Relaxed structures: Nb4ZnC2P

In Nb4ZnC2P, one Zn atom in 4 was replaced by Ga or Au. All runs used one cell of 32 atoms, in which the atoms and the lattice relaxed.

Nb4ZnC2P (P-6m2), relaxed in r2SCAN+D3(BJ)-ATM:
{"group": "P-6m2", "cell": {"a": 3.228, "c": 12.408}, "sites": [["C", "2i", "2/3", "1/3", 0.2608], ["Nb", "2g", 0, 0, 0.3614], ["Nb", "2h", "1/3", "2/3", 0.1722], ["P", "1d", "1/3", "2/3", 0.5], ["Zn", "1a", 0, 0, 0]]}

Nb4ZnC2P (P-6m2), relaxed in HSE06:
{"group": "P-6m2", "cell": {"a": 3.216, "c": 12.481}, "sites": [["C", "2i", "2/3", "1/3", 0.263], ["Nb", "2g", 0, 0, 0.3625], ["Nb", "2h", "1/3", "2/3", 0.176], ["P", "1d", "1/3", "2/3", 0.5], ["Zn", "1a", 0, 0, 0]]}

Nb4ZnC2P (P-6m2), relaxed in HSE12:
{"group": "P-6m2", "cell": {"a": 3.212, "c": 12.472}, "sites": [["C", "2i", "2/3", "1/3", 0.2632], ["Nb", "2g", 0, 0, 0.3626], ["Nb", "2h", "1/3", "2/3", 0.1763], ["P", "1d", "1/3", "2/3", 0.5], ["Zn", "1a", 0, 0, 0]]}

Ga substituting for Zn in Nb4ZnC2P (P-6m2), 1 in 4, relaxed in r2SCAN:
{"group": "P-6m2", "cell": {"a": 6.472, "c": 12.446}, "sites": [["C", "2i", "2/3", "1/3", 0.2611], ["C", "6n", 0.1674, 0.3348, 0.2612], ["Ga", "1c", "1/3", "2/3", 0], ["Nb", "2g", 0, 0, 0.1738], ["Nb", "2h", "1/3", "2/3", 0.3615], ["Nb", "6n", 0.0001, 0.5001, 0.1717], ["Nb", "6n", 0.3336, 0.1668, 0.3611], ["P", "1b", 0, 0, 0.5], ["P", "3k", 0.5003, 0.0006, 0.5], ["Zn", "3j", 0.3276, 0.1638, 0]]}

Ga substituting for Zn in Nb4ZnC2P (P-6m2), 1 in 4, relaxed in PBEsol:
{"group": "P-6m2", "cell": {"a": 6.41, "c": 12.405}, "sites": [["C", "2i", "2/3", "1/3", 0.2611], ["C", "6n", 0.1671, 0.3343, 0.2611], ["Ga", "1c", "1/3", "2/3", 0], ["Nb", "2g", 0, 0, 0.1729], ["Nb", "2h", "1/3", "2/3", 0.361], ["Nb", "6n", 0.0002, 0.5001, 0.1715], ["Nb", "6n", 0.3335, 0.1668, 0.3606], ["P", "1b", 0, 0, 0.5], ["P", "3k", 0.5003, 0.0005, 0.5], ["Zn", "3j", 0.3307, 0.1653, 0]]}

Ga substituting for Zn in Nb4ZnC2P (P-6m2), 1 in 4, relaxed in r2SCAN+D3(BJ)-ATM:
{"group": "P-6m2", "cell": {"a": 6.453, "c": 12.41}, "sites": [["C", "2i", "2/3", "1/3", 0.2609], ["C", "6n", 0.1674, 0.3347, 0.261], ["Ga", "1c", "1/3", "2/3", 0], ["Nb", "2g", 0, 0, 0.1732], ["Nb", "2h", "1/3", "2/3", 0.3614], ["Nb", "6n", 0.0001, 0.5, 0.1711], ["Nb", "6n", 0.3336, 0.1668, 0.3611], ["P", "1b", 0, 0, 0.5], ["P", "3k", 0.5003, 0.0006, 0.5], ["Zn", "3j", 0.3275, 0.1637, 0]]}

Ga substituting for Zn in Nb4ZnC2P (P-6m2), 1 in 4, relaxed in HSE06:
{"group": "P-6m2", "cell": {"a": 6.428, "c": 12.47}, "sites": [["C", "2i", "2/3", "1/3", 0.2627], ["C", "6n", 0.1674, 0.3348, 0.2629], ["Ga", "1c", "1/3", "2/3", 0], ["Nb", "2g", 0, 0, 0.1763], ["Nb", "2h", "1/3", "2/3", 0.3624], ["Nb", "6n", 0.0004, 0.5002, 0.1743], ["Nb", "6n", 0.3336, 0.1668, 0.3618], ["P", "1b", 0, 0, 0.5], ["P", "3k", 0.5004, 0.0008, 0.5], ["Zn", "3j", 0.3294, 0.1647, 0]]}

Au substituting for Zn in Nb4ZnC2P (P-6m2), 1 in 4, relaxed in r2SCAN:
{"group": "P-6m2", "cell": {"a": 6.481, "c": 12.492}, "sites": [["Au", "1c", "1/3", "2/3", 0], ["C", "2i", "2/3", "1/3", 0.262], ["C", "6n", 0.1662, 0.3324, 0.262], ["Nb", "2g", 0, 0, 0.1741], ["Nb", "2h", "1/3", "2/3", 0.3617], ["Nb", "6n", 0.3329, 0.1665, 0.3623], ["Nb", "6n", 0.5002, 0.0005, 0.1751], ["P", "1b", 0, 0, 0.5], ["P", "3k", 0.0005, 0.5002, 0.5], ["Zn", "3j", 0.3274, 0.1637, 0]]}

Au substituting for Zn in Nb4ZnC2P (P-6m2), 1 in 4, relaxed in PBEsol:
{"group": "P-6m2", "cell": {"a": 6.421, "c": 12.439}, "sites": [["Au", "1c", "1/3", "2/3", 0], ["C", "2i", "2/3", "1/3", 0.262], ["C", "6n", 0.1662, 0.3324, 0.2618], ["Nb", "2g", 0, 0, 0.1734], ["Nb", "2h", "1/3", "2/3", 0.3613], ["Nb", "6n", 0.3328, 0.1664, 0.3618], ["Nb", "6n", 0.5002, 0.0003, 0.1746], ["P", "1b", 0, 0, 0.5], ["P", "3k", 0.0004, 0.5002, 0.5], ["Zn", "3j", 0.3294, 0.1647, 0]]}

Au substituting for Zn in Nb4ZnC2P (P-6m2), 1 in 4, relaxed in r2SCAN+D3(BJ)-ATM:
{"group": "P-6m2", "cell": {"a": 6.463, "c": 12.457}, "sites": [["Au", "1c", "1/3", "2/3", 0], ["C", "2i", "2/3", "1/3", 0.2619], ["C", "6n", 0.1662, 0.3323, 0.2617], ["Nb", "2g", 0, 0, 0.1734], ["Nb", "2h", "1/3", "2/3", 0.3616], ["Nb", "6n", 0.3329, 0.1664, 0.3622], ["Nb", "6n", 0.5003, 0.0006, 0.1746], ["P", "1b", 0, 0, 0.5], ["P", "3k", 0.0005, 0.5003, 0.5], ["Zn", "3j", 0.328, 0.164, 0]]}

Au substituting for Zn in Nb4ZnC2P (P-6m2), 1 in 4, relaxed in HSE06:
{"group": "P-6m2", "cell": {"a": 6.437, "c": 12.526}, "sites": [["Au", "1c", "1/3", "2/3", 0], ["C", "2i", "2/3", "1/3", 0.2636], ["C", "6n", 0.1662, 0.3324, 0.2636], ["Nb", "2g", 0, 0, 0.1768], ["Nb", "2h", "1/3", "2/3", 0.3625], ["Nb", "6n", 0.3328, 0.1664, 0.3631], ["Nb", "6n", 0.5, 0, 0.1778], ["P", "1b", 0, 0, 0.5], ["P", "3k", 0.0005, 0.5003, 0.5], ["Zn", "3j", 0.3292, 0.1646, 0]]}

Au substituting for Zn in Nb4ZnC2P (P-6m2), 1 in 4, relaxed in HSE12:
{"group": "P-6m2", "cell": {"a": 6.429, "c": 12.513}, "sites": [["Au", "1c", "1/3", "2/3", 0], ["C", "2i", "2/3", "1/3", 0.2638], ["C", "6n", 0.1662, 0.3324, 0.2638], ["Nb", "2g", 0, 0, 0.1771], ["Nb", "2h", "1/3", "2/3", 0.3627], ["Nb", "6n", 0.3328, 0.1664, 0.3634], ["Nb", "6n", 0.5, 0.0001, 0.178], ["P", "1b", 0, 0, 0.5], ["P", "3k", 0.0005, 0.5002, 0.5], ["Zn", "3j", 0.3282, 0.1641, 0]]}
